Sn2Pb3S2Te3 (Cm)

Sn2Pb3S2Te3 was derived from Sn2Ge3S2Te3 (Cm; itself made from GeTe by substitution) by replacing Ge by Pb.

The geometry is from PBEsol (our DFT code, 420 eV cutoff) under symmetry constraints. Single-point runs followed with the hybrid HSE06 (VASP). Values from the machine-learned potential PET-MAD-S 1.6 follow a separate relaxation.

Computing times, on virtual CPUs of a shared AMD EPYC server
Method | k-points | One run
PBEsol (our DFT code) | 7×7×2 | 1.7 min on 1 CPU
r2SCAN (our DFT code) | 7×7×2 | 80 s on 1 CPU
HSE06 (VASP) | 8×8×2 | not given
PET-MAD-S 1.6 | n/a | under 1 s on 1 CPU
One run is the wall time to compute the 10-atom cell from scratch, at fixed geometry with those k-points, plus any analysis of its bands, orbitals and charges, which differs between methods. HSE06 (VASP) takes its exact exchange from every second k-point along each axis.

The relaxed crystal lies within 0.1 Å of the higher symmetry R-3m. In a test of crystals so near a higher symmetry, about one in twenty had stopped over 1 meV per atom short of its minimum. Spin-orbit coupling is left out of the properties listed below, though the crystal holds Pb and Te. The formation energy's elemental references include the S8 molecule.

The crystal is monoclinic, Cm (No. 8), with a = 7.543 Å, b = 4.358 Å, c = 17.925 Å, β = 98.1°. Its sites are S 2a (0.684, 0, 0.0988), 2a (0.884, 0, 0.6970); Pb 2a (0.989, 0, 0.0087), 2a (0.786, 0, 0.3979), 2a (0.582, 0, 0.7871); Sn 2a (0.381, 0, 0.1815), 2a (0.192, 0, 0.6143); Te 2a (0.081, 0, 0.2864), 2a (0.489, 0, 0.5094), 2a (0.284, 0, 0.8979).

Property | Method and value
Band gap (eV) | PBEsol gives 0.11, HSE06 gives 0.50
Formation energy (eV/atom) | PBEsol gives −0.395, PET-MAD-S 1.6 gives −0.465
Volume per atom (Å³) | PBEsol gives 29.17, PET-MAD-S 1.6 gives 31.14
Bulk modulus (GPa) | PBEsol gives 50, PET-MAD-S 1.6 gives 27

The PBEsol gap is so narrow that the bands may be crossed or inverted. r2SCAN in our DFT code disagrees on the band gap, giving 0.78 eV. BEEF-vdW typically makes a semiconductor's gap 0.9 eV too narrow. BEEF-vdW in the program VASP disagrees on the band gap, giving 0.76 eV.

The polar vibrations of monochalcogenides of Ge, Sn or Pb are sensitive to the pseudopotential, the basis and, with a narrow gap or none, the k-mesh. Under one functional, two programs can differ on them by tens of cm⁻¹, and even on whether the cell is stable, so a difference between methods needn't come from the functional. At 0 K, PBEsol finds no imaginary vibration at the zone centre, though r2SCAN in our DFT code finds it unstable against strain.